Trigonal GePb2C2Sn from first principles

This crystal was derived from GeSi2C2Sn (P3m1; itself made from SiC by substitution) by replacing Si by Pb.

Method
We optimised the atoms and lattice with plane-wave LDA in Quantum ESPRESSO, keeping the symmetry. For comparison we relaxed it with the machine-learned potential PET-MAD-S 1.6.

Computing times, on virtual CPUs of a shared server
Method | k-points | One run
LDA (Quantum ESPRESSO) | 12×12×4 | 2.2 min on 8 CPUs
LAK (VASP) | 12×12×4 | not given
PET-MAD-S 1.6 | n/a | under 1 s on 1 CPU
One run is the wall time to compute the 6-atom cell from scratch, at fixed geometry with those k-points, plus any analysis of its bands, orbitals and charges, which differs between methods.

An atom moved by 0.8 Å as the cell relaxed, so its bonds may not be those that it was built with. The cell's proportions changed by 31% as it relaxed. A machine-learned potential finds that this structure, once disturbed, distorts and gains at least 79 meV per atom. The density of states is a broadened average over interpolated bands, and can be 20% or more from the value at the Fermi level itself. The formation energy's elemental references include diamond-cubic C.

Structure
The crystal is trigonal (P3m1). Its primitive cell in fractional coordinates:
a, b, c = 3.522, 3.522, 11.553 Å; α, β, γ = 90°, 90°, 120°
C 0 0 0.9675
C 0.3333 0.6667 0.6941
Pb 0 0 0.1692
Pb 0.3333 0.6667 0.8938
Ge 0.6667 0.3333 0.3947
Sn 0.6667 0.3333 0.6308

Properties
Property | Method and value
Formation energy (eV/atom) | LDA gives 1.061, PET-MAD-S 1.6 gives 1.027
Volume per atom (Å³) | LDA gives 20.69, PET-MAD-S 1.6 gives 21.59
Bulk modulus (GPa) | PET-MAD-S 1.6 gives 66
Density of states at E_F (states/eV per atom) | LDA gives 0.41

It has no band gap in LDA, and the states at the Fermi level are mainly C p, Ge p and Pb p.

Stability
At 0 K, PET-MAD-S 1.6 finds it unstable, with imaginary vibration in a supercell of 24 atoms (down to 132i cm⁻¹). In LDA it is unstable against its elements.